Relaxed structures: ScPd2Ag

In ScPd2Ag, every Sc atom was replaced by Lu or Hf. Each began in the structure of ScPd2Ag, and the atoms and the lattice relaxed within its symmetry.

ScPd2Ag (P4/mmm), relaxed in TM (VASP):
{"group": "P4/mmm", "cell": {"a": 4.113, "c": 3.801}, "sites": [["Ag", "1c", 0.5, 0.5, 0], ["Pd", "2e", 0, 0.5, 0.5], ["Sc", "1a", 0, 0, 0]]}

ScPd2Ag (P4/mmm), relaxed in r2SCAN+D3(BJ)-ATM+SOC (our DFT code):
{"group": "P4/mmm", "cell": {"a": 4.117, "c": 3.795}, "sites": [["Ag", "1c", 0.5, 0.5, 0], ["Pd", "2e", 0, 0.5, 0.5], ["Sc", "1a", 0, 0, 0]]}

ScPd2Ag (P4/mmm), relaxed in HSE06 (our DFT code):
{"group": "P4/mmm", "cell": {"a": 4.136, "c": 3.825}, "sites": [["Ag", "1c", 0.5, 0.5, 0], ["Pd", "2e", 0, 0.5, 0.5], ["Sc", "1a", 0, 0, 0]]}

ScPd2Ag (P4/mmm), relaxed in HISS (our DFT code):
{"group": "P4/mmm", "cell": {"a": 4.142, "c": 3.815}, "sites": [["Ag", "1c", 0.5, 0.5, 0], ["Pd", "2e", 0, 0.5, 0.5], ["Sc", "1a", 0, 0, 0]]}

LuPd2Ag (P4/mmm), relaxed in PBEsol (our DFT code):
{"group": "P4/mmm", "cell": {"a": 4.173, "c": 3.861}, "sites": [["Ag", "1c", 0.5, 0.5, 0], ["Lu", "1a", 0, 0, 0], ["Pd", "2e", 0, 0.5, 0.5]]}

LuPd2Ag (P4/mmm), relaxed in TM (VASP):
{"group": "P4/mmm", "cell": {"a": 4.208, "c": 3.844}, "sites": [["Ag", "1c", 0.5, 0.5, 0], ["Lu", "1a", 0, 0, 0], ["Pd", "2e", 0, 0.5, 0.5]]}

LuPd2Ag (P4/mmm), relaxed in r2SCAN+D3(BJ)-ATM+SOC (our DFT code):
{"group": "P4/mmm", "cell": {"a": 4.203, "c": 3.86}, "sites": [["Ag", "1c", 0.5, 0.5, 0], ["Lu", "1a", 0, 0, 0], ["Pd", "2e", 0, 0.5, 0.5]]}

LuPd2Ag (P4/mmm), relaxed in HSE06 (our DFT code):
{"group": "P4/mmm", "cell": {"a": 4.226, "c": 3.92}, "sites": [["Ag", "1c", 0.5, 0.5, 0], ["Lu", "1a", 0, 0, 0], ["Pd", "2e", 0, 0.5, 0.5]]}

LuPd2Ag (P4/mmm), relaxed in HISS (our DFT code):
{"group": "P4/mmm", "cell": {"a": 4.231, "c": 3.905}, "sites": [["Ag", "1c", 0.5, 0.5, 0], ["Lu", "1a", 0, 0, 0], ["Pd", "2e", 0, 0.5, 0.5]]}

HfPd2Ag (P4/mmm), unstable to distortion according to a learned potential, relaxed in r2SCAN (our DFT code):
{"group": "P4/mmm", "cell": {"a": 4.417, "c": 3.433}, "sites": [["Ag", "1c", 0.5, 0.5, 0], ["Hf", "1a", 0, 0, 0], ["Pd", "2e", 0, 0.5, 0.5]]}

HfPd2Ag (P4/mmm), unstable to distortion according to a learned potential, relaxed in PBEsol (our DFT code):
{"group": "P4/mmm", "cell": {"a": 4.338, "c": 3.476}, "sites": [["Ag", "1c", 0.5, 0.5, 0], ["Hf", "1a", 0, 0, 0], ["Pd", "2e", 0, 0.5, 0.5]]}

HfPd2Ag (P4/mmm), unstable to distortion according to a learned potential, relaxed in TM (VASP):
{"group": "P4/mmm", "cell": {"a": 4.358, "c": 3.462}, "sites": [["Ag", "1c", 0.5, 0.5, 0], ["Hf", "1a", 0, 0, 0], ["Pd", "2e", 0, 0.5, 0.5]]}

HfPd2Ag (P4/mmm), unstable to distortion according to a learned potential, relaxed in r2SCAN+D3(BJ)-ATM+SOC (our DFT code):
{"group": "P4/mmm", "cell": {"a": 4.39, "c": 3.44}, "sites": [["Ag", "1c", 0.5, 0.5, 0], ["Hf", "1a", 0, 0, 0], ["Pd", "2e", 0, 0.5, 0.5]]}

HfPd2Ag (P4/mmm), unstable to distortion according to a learned potential, relaxed in HSE06 (our DFT code):
{"group": "P4/mmm", "cell": {"a": 4.442, "c": 3.422}, "sites": [["Ag", "1c", 0.5, 0.5, 0], ["Hf", "1a", 0, 0, 0], ["Pd", "2e", 0, 0.5, 0.5]]}

HfPd2Ag (P4/mmm), unstable to distortion according to a learned potential, relaxed in HISS (our DFT code):
{"group": "P4/mmm", "cell": {"a": 4.459, "c": 3.39}, "sites": [["Ag", "1c", 0.5, 0.5, 0], ["Hf", "1a", 0, 0, 0], ["Pd", "2e", 0, 0.5, 0.5]]}

LuPd2Ag (P4/mmm), held on the lattice of ScPd2Ag, relaxed in r2SCAN (our DFT code):
{"group": "P4/mmm", "cell": {"a": 4.135, "c": 3.801}, "sites": [["Ag", "1c", 0.5, 0.5, 0], ["Lu", "1a", 0, 0, 0], ["Pd", "2e", 0, 0.5, 0.5]]}

LuPd2Ag (P4/mmm), held on the lattice of ScPd2Ag, relaxed in PBEsol (our DFT code):
{"group": "P4/mmm", "cell": {"a": 4.087, "c": 3.792}, "sites": [["Ag", "1c", 0.5, 0.5, 0], ["Lu", "1a", 0, 0, 0], ["Pd", "2e", 0, 0.5, 0.5]]}

LuPd2Ag (P4/mmm), held on the lattice of ScPd2Ag, relaxed in TM (VASP):
{"group": "P4/mmm", "cell": {"a": 4.113, "c": 3.802}, "sites": [["Ag", "1c", 0.5, 0.5, 0], ["Lu", "1a", 0, 0, 0], ["Pd", "2e", 0, 0.5, 0.5]]}

LuPd2Ag (P4/mmm), held on the lattice of ScPd2Ag, relaxed in r2SCAN+D3(BJ)-ATM+SOC (our DFT code):
{"group": "P4/mmm", "cell": {"a": 4.117, "c": 3.795}, "sites": [["Ag", "1c", 0.5, 0.5, 0], ["Lu", "1a", 0, 0, 0], ["Pd", "2e", 0, 0.5, 0.5]]}

LuPd2Ag (P4/mmm), held on the lattice of ScPd2Ag, relaxed in HSE06 (our DFT code):
{"group": "P4/mmm", "cell": {"a": 4.136, "c": 3.825}, "sites": [["Ag", "1c", 0.5, 0.5, 0], ["Lu", "1a", 0, 0, 0], ["Pd", "2e", 0, 0.5, 0.5]]}

LuPd2Ag (P4/mmm), held on the lattice of ScPd2Ag, relaxed in HISS (our DFT code):
{"group": "P4/mmm", "cell": {"a": 4.142, "c": 3.814}, "sites": [["Ag", "1c", 0.5, 0.5, 0], ["Lu", "1a", 0, 0, 0], ["Pd", "2e", 0, 0.5, 0.5]]}
